Relaxed structures: Hf4FeSi

Films of Hf4FeSi were cut with (110) or (101) faces. Each has the bulk's composition, and bare surfaces. Indices refer to the conventional cell of the ordered crystal (P4/mcc). The in-plane lattice was held at the bulk's, and all atoms relaxed.

Hf4FeSi (P4/mcc), relaxed in PBEsol:
{"group": "P4/mcc", "cell": {"a": 6.347, "c": 5.361}, "sites": [["Fe", "2a", 0, 0, 0.25], ["Hf", "8m", 0.1554, 0.3221, 0], ["Si", "2c", 0.5, 0.5, 0.25]]}

Hf4FeSi (P4/mcc), relaxed in r2SCAN+rVV10:
{"group": "P4/mcc", "cell": {"a": 6.354, "c": 5.447}, "sites": [["Fe", "2a", 0, 0, 0.25], ["Hf", "8m", 0.1568, 0.3191, 0], ["Si", "2c", 0.5, 0.5, 0.25]]}

The (110) surface of Hf4FeSi (P4/mcc), 9.0 Å film, relaxed in r2SCAN:
24
Lattice="5.4878 0 0 0 9.0047 0 0 0 21.7992" pbc="T T F"
Hf 0 3.655 6.703
Hf 2.744 5.35 6.703
Hf 2.744 2.384 7.984
Hf 0 6.621 7.984
Fe 1.372 4.502 8.443
Fe 4.116 4.502 8.443
Si 1.372 0 8.633
Si 4.116 0 8.633
Hf 0 2.252 9.428
Hf 2.744 6.753 9.428
Hf 2.744 3.774 10.812
Hf 0 5.23 10.812
Hf 2.744 0.728 10.987
Hf 0 8.277 10.987
Hf 0 2.25 12.371
Hf 2.744 6.754 12.371
Si 1.372 4.502 13.166
Si 4.116 4.502 13.166
Fe 1.372 0 13.356
Fe 4.116 0 13.356
Hf 2.744 2.119 13.815
Hf 0 6.886 13.815
Hf 0 0.847 15.096
Hf 2.744 8.157 15.096

The (110) surface of Hf4FeSi (P4/mcc), 9.0 Å film, relaxed in PBEsol:
24
Lattice="5.3613 0 0 0 8.9753 0 0 0 21.7992" pbc="T T F"
Hf 0 3.607 6.728
Hf 2.681 5.369 6.728
Hf 2.681 2.364 7.993
Hf 0 6.611 7.993
Fe 1.34 4.488 8.459
Fe 4.021 4.488 8.459
Si 1.34 0 8.664
Si 4.021 0 8.664
Hf 0 2.245 9.451
Hf 2.681 6.73 9.451
Hf 2.681 3.729 10.804
Hf 0 5.246 10.804
Hf 2.681 0.759 10.995
Hf 0 8.217 10.995
Hf 0 2.243 12.348
Hf 2.681 6.733 12.348
Si 1.34 4.488 13.135
Si 4.021 4.488 13.135
Fe 1.34 0 13.34
Fe 4.021 0 13.34
Hf 2.681 2.123 13.806
Hf 0 6.852 13.806
Hf 0 0.881 15.072
Hf 2.681 8.094 15.072

The (110) surface of Hf4FeSi (P4/mcc), 9.0 Å film, relaxed in r2SCAN+rVV10:
24
Lattice="5.4493 0 0 0 8.9845 0 0 0 21.7992" pbc="T T F"
Hf 0 3.637 6.708
Hf 2.725 5.348 6.708
Hf 2.725 2.377 7.986
Hf 0 6.607 7.986
Fe 1.362 4.492 8.45
Fe 4.087 4.492 8.45
Si 1.362 0 8.633
Si 4.087 0 8.633
Hf 0 2.251 9.437
Hf 2.725 6.734 9.437
Hf 2.725 3.757 10.815
Hf 0 5.227 10.815
Hf 2.725 0.735 10.985
Hf 0 8.249 10.985
Hf 0 2.242 12.362
Hf 2.725 6.743 12.362
Si 1.362 4.492 13.166
Si 4.087 4.492 13.166
Fe 1.362 0 13.349
Fe 4.087 0 13.349
Hf 2.725 2.115 13.813
Hf 0 6.87 13.813
Hf 0 0.855 15.091
Hf 2.725 8.129 15.091

The (101) surface of Hf4FeSi (P4/mcc), 8.2 Å film, relaxed in r2SCAN:
24
Lattice="6.3673 0 0 0 8.4044 0 0 0 19.9039" pbc="T T F"
Hf 2.116 7.482 6.598
Hf 5.302 3.504 6.694
Si 3.166 1.674 6.813
Fe 0.058 6.013 6.944
Hf 1.95 4.254 7.247
Hf 5.321 8.329 7.183
Hf 4.28 5.761 8.527
Hf 0.985 1.623 8.628
Fe 6.35 4.039 8.832
Si 3.183 8.3 8.951
Hf 0.994 6.598 9.209
Hf 4.345 2.408 9.342
Hf 2.022 4.036 10.562
Hf 5.373 8.25 10.695
Si 3.184 6.548 10.953
Fe 0.017 2.404 11.072
Hf 5.382 4.821 11.276
Hf 2.087 0.682 11.377
Hf 4.417 2.189 12.657
Hf 1.046 6.519 12.721
Fe 6.309 0.431 12.96
Si 3.201 4.77 13.091
Hf 1.066 2.94 13.21
Hf 4.251 7.366 13.306

The (101) surface of Hf4FeSi (P4/mcc), 8.2 Å film, relaxed in PBEsol:
24
Lattice="6.3465 0 0 0 8.3078 0 0 0 19.9039" pbc="T T F"
Hf 2.146 7.304 6.632
Hf 5.306 3.407 6.756
Si 3.15 1.59 6.878
Fe 0.063 5.884 6.971
Hf 5.336 8.188 7.211
Hf 1.996 4.143 7.323
Hf 4.252 5.682 8.542
Hf 0.957 1.557 8.652
Fe 0 3.991 8.868
Si 3.18 8.205 8.948
Hf 0.983 6.522 9.223
Hf 4.288 2.396 9.359
Hf 2.058 3.974 10.544
Hf 5.363 8.155 10.681
Fe 0 2.379 11.036
Si 3.167 6.472 10.956
Hf 5.389 4.813 11.252
Hf 2.095 0.688 11.362
Hf 4.35 2.226 12.581
Hf 1.01 6.489 12.693
Fe 6.284 0.485 12.933
Si 3.197 4.779 13.026
Hf 1.04 2.963 13.148
Hf 4.2 7.374 13.272

The (101) surface of Hf4FeSi (P4/mcc), 8.2 Å film, relaxed in r2SCAN+rVV10:
24
Lattice="6.353 0 0 0 8.3691 0 0 0 19.9039" pbc="T T F"
Hf 2.12 7.431 6.601
Hf 5.292 3.479 6.701
Si 3.156 1.656 6.822
Fe 0.055 5.977 6.948
Hf 5.316 8.288 7.191
Hf 1.955 4.225 7.26
Hf 4.267 5.733 8.532
Hf 0.978 1.609 8.636
Fe 6.338 4.022 8.838
Si 3.177 8.265 8.95
Hf 0.989 6.57 9.211
Hf 4.327 2.401 9.344
Hf 2.026 4.015 10.56
Hf 5.364 8.215 10.693
Si 3.176 6.521 10.954
Fe 0.015 2.394 11.066
Hf 5.375 4.808 11.268
Hf 2.086 0.683 11.372
Hf 4.398 2.191 12.644
Hf 1.037 6.497 12.713
Fe 6.298 0.439 12.956
Si 3.197 4.76 13.082
Hf 1.061 2.937 13.203
Hf 4.233 7.355 13.303
